Relaxed structures: NiMn

In NiMn at 10 GPa, every Ni atom was replaced by Fe, Pd or Pt. Each began in the structure of NiMn, and the atoms and the lattice relaxed at 10 GPa within its symmetry.

FeMn (Pm-3m), at 10 GPa, spin-polarized, relaxed in PBEsol (Quantum ESPRESSO):
{"group": "Pm-3m", "cell": {"a": 2.74}, "sites": [["Fe", "1b", 0.5, 0.5, 0.5], ["Mn", "1a", 0, 0, 0]]}

PdMn (Pm-3m), at 10 GPa, spin-polarized, relaxed in PBEsol (Quantum ESPRESSO):
{"group": "Pm-3m", "cell": {"a": 3.013}, "sites": [["Mn", "1a", 0, 0, 0], ["Pd", "1b", 0.5, 0.5, 0.5]]}

PtMn (Pm-3m), at 10 GPa, spin-polarized, relaxed in PBEsol (Quantum ESPRESSO):
{"group": "Pm-3m", "cell": {"a": 3.025}, "sites": [["Mn", "1a", 0, 0, 0], ["Pt", "1b", 0.5, 0.5, 0.5]]}
